Computed properties of Ga2Si2S7 (C2/m)

This crystal was modelled from Ga2Si2O7 (C2/m) by replacing O by S.

We optimised the atoms and lattice with plane-wave r2SCAN in VASP, keeping the symmetry. We then ran G0W0@HSE06 (VASP) on the result. For comparison we relaxed it with PBEsol (VASP).

Computing times, on virtual CPUs of a shared Intel Xeon server
Method | k-points | One run
r2SCAN (VASP) | 4×4×4 | 3.9 min on 2 CPUs
PBEsol (VASP) | 4×4×4 | 3.9 min on 1 CPU
SCAN (VASP) | 4×4×4 | 3 min on 6 CPUs
HSE06 (VASP) | 3×3×3 | 7.1 min on 12 CPUs
G0W0@HSE06 (VASP) | 2×2×3 | 31 min on 16 CPUs
evGW0@r2SCAN (VASP) | 2×2×3 | 41 min on 16 CPUs
One run is the wall time to compute the 11-atom cell from scratch, at fixed geometry with those k-points, plus any analysis of its bands, orbitals and charges, which differs between methods. Semilocal runs correct the energies, forces and stresses of HSE06 (VASP) for a coarse k-mesh, and a single run's time leaves them out.

The cell's proportions changed by 39% as it relaxed. A machine-learned potential finds that this structure, once disturbed, distorts and gains at least 145 meV per atom. The G0W0@HSE06 k-mesh misses a band edge, which was reached by a step of 0.47 eV along the r2SCAN bands. The formation energy's elemental references include the S8 molecule.

data_Ga2Si2S7
_symmetry_space_group_name_H-M 'C2/m'
_symmetry_Int_Tables_number 12
_cell_length_a 9.318
_cell_length_b 9.569
_cell_length_c 6.069
_cell_angle_alpha 90
_cell_angle_beta 117.93
_cell_angle_gamma 90
loop_
_atom_site_label
_atom_site_fract_x
_atom_site_fract_y
_atom_site_fract_z
S1 0 0 0.5
S2 0.5682 0 0.2878
S3 0.2214 0.1776 0.2112
Si1 0.1884 0 0.392
Ga1 0 0.3121 0

Band gap (eV): r2SCAN gives 1.47, G0W0@HSE06 gives 2.66, PBEsol gives 1.00
Formation energy (eV/atom): r2SCAN gives −0.507, PBEsol gives −0.423
Volume per atom (Å³): r2SCAN gives 21.73, PBEsol gives 21.24
Bulk modulus (GPa): r2SCAN gives 55, PBEsol gives 54
Harmonic-mean electron mass (m_e): r2SCAN gives 0.684, PBEsol gives 0.656

In r2SCAN the gap is indirect; the valence edge is mainly S p. The self-consistent evGW0@r2SCAN in the program VASP gives a band gap of 2.57 eV.

At 0 K, PBEsol finds it unstable, with imaginary vibration at the zone centre (down to 148i cm⁻¹).